Crystal record: TaNbFe2Ni4 (P4/mmm)

TaNbFe2Ni4 was built from TaFeNi2 (Amm2; itself a constructed crystal) by relaxing it anew from a structure of space group P4/mmm, then making a 1 + 1 superlattice of Ta and Nb (110) planes.

We optimised the atoms and lattice with plane-wave PBEsol in VASP, keeping the symmetry. For comparison we relaxed it with the machine-learned potential PET-OMat-S.

Computing times, on virtual CPUs of a shared Intel Xeon server
Method | k-points | One run
PBEsol (VASP) | 11×8×8 | not given
OFR2 (VASP) | 11×8×8 | not given
SCAN (GPAW) | 11×8×8 | 18 min on 8 CPUs
PET-OMat-S | n/a | under 1 s on 1 CPU
PBEsol+DMFT (w2dynamics) | 12×10×10 | not given
One run is the wall time to compute the 8-atom cell from scratch, at fixed geometry with those k-points, plus any analysis of its bands, orbitals and charges, which differs between methods. DMFT's k-points and times are for primitive cells, which can have fewer atoms, and one run covers its bands and all the iterations of its loop.

The anisotropy is the energy with the spins across an axis, as a mean over such directions, less that with them along it. Here that axis is the crystal's main axis of symmetry. It is the spin-orbit part alone, with no dipolar or shape energy, for a perfectly ordered crystal at 0 K, from the magnetic force theorem on a finer k-mesh than the one listed (in the first method, 17×13×13). In tests on 17 metals, PBEsol gave the measured sign for 16, but came within a factor of two for only 10. Bulk TaNbFe2Ni4 (1 + 1 superlattice) was computed with parallel spins. At its relaxed geometry under PBEsol, the lower of two antiparallel starts ends about 15 meV per magnetic atom higher, and no other order was tried. The k-mesh alone can make changes of about 3% in the density of states, so its trend here is hardly resolved.

Tetragonal, P4/mmm (No. 123), with a = 5.028 Å, c = 3.744 Å
Fe 2f (0, 1/2, 0)
Ni 4k (0.250, 0.250, 1/2)
Nb 1a (0, 0, 0)
Ta 1c (1/2, 1/2, 0)

Method | Formation energy (eV/atom) | Spin moment per atom (μB) | Volume per atom (Å³) | Magnetocrystalline anisotropy (positive for an easy axis), in meV/atom
PBEsol | −0.242 | 0.20 | 11.83 | 0.008
PET-OMat-S | −0.210 | n/a | 12.34 | n/a

It has no band gap in PBEsol, and the states at the Fermi level are mainly Fe d and Ni d. LDA in the program GPAW has no result, as it didn't converge within the allowed steps. The hybrid HSE06 in the program VASP has no result, as it failed a test of convergence. Dynamical mean-field theory (PBEsol+DMFT in w2dynamics; U = 6.6 eV and J = 0.82 eV on Fe d; U = 3 eV and J = 0.48 eV on Nb d; U = 8.5 eV and J = 0.93 eV on Ni d) describes the paramagnet at 600 K. Such results depend on U and J. The paramagnet is a Fermi liquid. It has a mass enhancement of 1.6 and no large unscreened d moment.

At 0 K, PET-OMat-S finds no imaginary vibration in a supercell of 64 atoms.